Relaxed structures: MgZr3N

Biaxial strain was applied to MgZr3N in the (100) plane. Positive strain is tensile. Indices refer to the conventional cell of the ordered crystal (Pmmm). The atoms and the rest of the lattice relaxed, so that the only stress is the imposed one.

MgZr3N (Pmmm), relaxed in r2SCAN+SOC (our DFT code):
{"group": "Pmmm", "cell": {"a": 3.33, "b": 4.425, "c": 6.491}, "sites": [["Mg", "1a", 0, 0, 0], ["N", "1g", 0, 0.5, 0.5], ["Zr", "1c", 0, 0, 0.5], ["Zr", "2t", 0.5, 0.5, 0.2665]]}

MgZr3N (Pmmm), relaxed in HISS (our DFT code):
{"group": "Pmmm", "cell": {"a": 3.325, "b": 4.404, "c": 6.482}, "sites": [["Mg", "1a", 0, 0, 0], ["N", "1g", 0, 0.5, 0.5], ["Zr", "1c", 0, 0, 0.5], ["Zr", "2t", 0.5, 0.5, 0.2695]]}

MgZr3N (Pmmm), relaxed in LDA (SIESTA):
{"group": "Pmmm", "cell": {"a": 3.262, "b": 4.379, "c": 6.375}, "sites": [["Mg", "1a", 0, 0, 0], ["N", "1g", 0, 0.5, 0.5], ["Zr", "1c", 0, 0, 0.5], ["Zr", "2t", 0.5, 0.5, 0.2637]]}

MgZr3N (Pmmm), -1.2% biaxial strain in the (100) plane, relaxed in r2SCAN (our DFT code):
{"group": "Pmmm", "cell": {"a": 3.348, "b": 4.373, "c": 6.412}, "sites": [["Mg", "1a", 0, 0, 0], ["N", "1g", 0, 0.5, 0.5], ["Zr", "1c", 0, 0, 0.5], ["Zr", "2t", 0.5, 0.5, 0.2646]]}

MgZr3N (Pmmm), -1.2% biaxial strain in the (100) plane, relaxed in PBEsol (our DFT code):
{"group": "Pmmm", "cell": {"a": 3.31, "b": 4.348, "c": 6.348}, "sites": [["Mg", "1a", 0, 0, 0], ["N", "1g", 0, 0.5, 0.5], ["Zr", "1c", 0, 0, 0.5], ["Zr", "2t", 0.5, 0.5, 0.2644]]}

MgZr3N (Pmmm), -1.2% biaxial strain in the (100) plane, relaxed in r2SCAN+SOC (our DFT code):
{"group": "Pmmm", "cell": {"a": 3.349, "b": 4.372, "c": 6.413}, "sites": [["Mg", "1a", 0, 0, 0], ["N", "1g", 0, 0.5, 0.5], ["Zr", "1c", 0, 0, 0.5], ["Zr", "2t", 0.5, 0.5, 0.2646]]}

MgZr3N (Pmmm), -1.2% biaxial strain in the (100) plane, relaxed in HSE06 (our DFT code):
{"group": "Pmmm", "cell": {"a": 3.344, "b": 4.358, "c": 6.403}, "sites": [["Mg", "1a", 0, 0, 0], ["N", "1g", 0, 0.5, 0.5], ["Zr", "1c", 0, 0, 0.5], ["Zr", "2t", 0.5, 0.5, 0.2674]]}

MgZr3N (Pmmm), -1.2% biaxial strain in the (100) plane, relaxed in HISS (our DFT code):
{"group": "Pmmm", "cell": {"a": 3.342, "b": 4.352, "c": 6.403}, "sites": [["Mg", "1a", 0, 0, 0], ["N", "1g", 0, 0.5, 0.5], ["Zr", "1c", 0, 0, 0.5], ["Zr", "2t", 0.5, 0.5, 0.2675]]}

MgZr3N (Pmmm), -2.4% biaxial strain in the (100) plane, relaxed in r2SCAN (our DFT code):
{"group": "Pmmm", "cell": {"a": 3.369, "b": 4.32, "c": 6.335}, "sites": [["Mg", "1a", 0, 0, 0], ["N", "1g", 0, 0.5, 0.5], ["Zr", "1c", 0, 0, 0.5], ["Zr", "2t", 0.5, 0.5, 0.2629]]}

MgZr3N (Pmmm), -2.4% biaxial strain in the (100) plane, relaxed in PBEsol (our DFT code):
{"group": "Pmmm", "cell": {"a": 3.332, "b": 4.295, "c": 6.271}, "sites": [["Mg", "1a", 0, 0, 0], ["N", "1g", 0, 0.5, 0.5], ["Zr", "1c", 0, 0, 0.5], ["Zr", "2t", 0.5, 0.5, 0.2628]]}

MgZr3N (Pmmm), -2.4% biaxial strain in the (100) plane, relaxed in r2SCAN+SOC (our DFT code):
{"group": "Pmmm", "cell": {"a": 3.369, "b": 4.319, "c": 6.335}, "sites": [["Mg", "1a", 0, 0, 0], ["N", "1g", 0, 0.5, 0.5], ["Zr", "1c", 0, 0, 0.5], ["Zr", "2t", 0.5, 0.5, 0.2629]]}

MgZr3N (Pmmm), -2.4% biaxial strain in the (100) plane, relaxed in HSE06 (our DFT code):
{"group": "Pmmm", "cell": {"a": 3.363, "b": 4.305, "c": 6.326}, "sites": [["Mg", "1a", 0, 0, 0], ["N", "1g", 0, 0.5, 0.5], ["Zr", "1c", 0, 0, 0.5], ["Zr", "2t", 0.5, 0.5, 0.2655]]}

MgZr3N (Pmmm), -2.4% biaxial strain in the (100) plane, relaxed in HISS (our DFT code):
{"group": "Pmmm", "cell": {"a": 3.36, "b": 4.299, "c": 6.326}, "sites": [["Mg", "1a", 0, 0, 0], ["N", "1g", 0, 0.5, 0.5], ["Zr", "1c", 0, 0, 0.5], ["Zr", "2t", 0.5, 0.5, 0.2656]]}

MgZr3N (Pmmm), -3.6% biaxial strain in the (100) plane, relaxed in r2SCAN (our DFT code):
{"group": "Pmmm", "cell": {"a": 3.392, "b": 4.267, "c": 6.257}, "sites": [["Mg", "1a", 0, 0, 0], ["N", "1g", 0, 0.5, 0.5], ["Zr", "1c", 0, 0, 0.5], ["Zr", "2t", 0.5, 0.5, 0.2613]]}

MgZr3N (Pmmm), -3.6% biaxial strain in the (100) plane, relaxed in PBEsol (our DFT code):
{"group": "Pmmm", "cell": {"a": 3.357, "b": 4.242, "c": 6.193}, "sites": [["Mg", "1a", 0, 0, 0], ["N", "1g", 0, 0.5, 0.5], ["Zr", "1c", 0, 0, 0.5], ["Zr", "2t", 0.5, 0.5, 0.2615]]}

MgZr3N (Pmmm), -3.6% biaxial strain in the (100) plane, relaxed in r2SCAN+SOC (our DFT code):
{"group": "Pmmm", "cell": {"a": 3.392, "b": 4.266, "c": 6.257}, "sites": [["Mg", "1a", 0, 0, 0], ["N", "1g", 0, 0.5, 0.5], ["Zr", "1c", 0, 0, 0.5], ["Zr", "2t", 0.5, 0.5, 0.2613]]}

MgZr3N (Pmmm), -3.6% biaxial strain in the (100) plane, relaxed in HSE06 (our DFT code):
{"group": "Pmmm", "cell": {"a": 3.385, "b": 4.252, "c": 6.248}, "sites": [["Mg", "1a", 0, 0, 0], ["N", "1g", 0, 0.5, 0.5], ["Zr", "1c", 0, 0, 0.5], ["Zr", "2t", 0.5, 0.5, 0.2639]]}

MgZr3N (Pmmm), -3.6% biaxial strain in the (100) plane, relaxed in HISS (our DFT code):
{"group": "Pmmm", "cell": {"a": 3.381, "b": 4.247, "c": 6.248}, "sites": [["Mg", "1a", 0, 0, 0], ["N", "1g", 0, 0.5, 0.5], ["Zr", "1c", 0, 0, 0.5], ["Zr", "2t", 0.5, 0.5, 0.2639]]}

MgZr3N (Pmmm), -3.6% biaxial strain in the (100) plane, relaxed in LDA (SIESTA):
{"group": "Pmmm", "cell": {"a": 3.333, "b": 4.222, "c": 6.145}, "sites": [["Mg", "1a", 0, 0, 0], ["N", "1g", 0, 0.5, 0.5], ["Zr", "1c", 0, 0, 0.5], ["Zr", "2t", 0.5, 0.5, 0.2595]]}

MgZr3N (Pmmm), -3.6% biaxial strain in the (100) plane, other dimensions held, relaxed in r2SCAN (our DFT code):
{"group": "Pmmm", "cell": {"a": 3.33, "b": 4.267, "c": 6.257}, "sites": [["Mg", "1a", 0, 0, 0], ["N", "1g", 0, 0.5, 0.5], ["Zr", "1c", 0, 0, 0.5], ["Zr", "2t", 0.5, 0.5, 0.2597]]}

MgZr3N (Pmmm), -3.6% biaxial strain in the (100) plane, other dimensions held, relaxed in PBEsol (our DFT code):
{"group": "Pmmm", "cell": {"a": 3.29, "b": 4.242, "c": 6.193}, "sites": [["Mg", "1a", 0, 0, 0], ["N", "1g", 0, 0.5, 0.5], ["Zr", "1c", 0, 0, 0.5], ["Zr", "2t", 0.5, 0.5, 0.2594]]}

MgZr3N (Pmmm), -3.6% biaxial strain in the (100) plane, other dimensions held, relaxed in r2SCAN+SOC (our DFT code):
{"group": "Pmmm", "cell": {"a": 3.33, "b": 4.266, "c": 6.257}, "sites": [["Mg", "1a", 0, 0, 0], ["N", "1g", 0, 0.5, 0.5], ["Zr", "1c", 0, 0, 0.5], ["Zr", "2t", 0.5, 0.5, 0.2597]]}

MgZr3N (Pmmm), -3.6% biaxial strain in the (100) plane, other dimensions held, relaxed in HSE06 (our DFT code):
{"group": "Pmmm", "cell": {"a": 3.326, "b": 4.252, "c": 6.248}, "sites": [["Mg", "1a", 0, 0, 0], ["N", "1g", 0, 0.5, 0.5], ["Zr", "1c", 0, 0, 0.5], ["Zr", "2t", 0.5, 0.5, 0.2621]]}

MgZr3N (Pmmm), -3.6% biaxial strain in the (100) plane, other dimensions held, relaxed in HISS (our DFT code):
{"group": "Pmmm", "cell": {"a": 3.325, "b": 4.247, "c": 6.248}, "sites": [["Mg", "1a", 0, 0, 0], ["N", "1g", 0, 0.5, 0.5], ["Zr", "1c", 0, 0, 0.5], ["Zr", "2t", 0.5, 0.5, 0.2623]]}
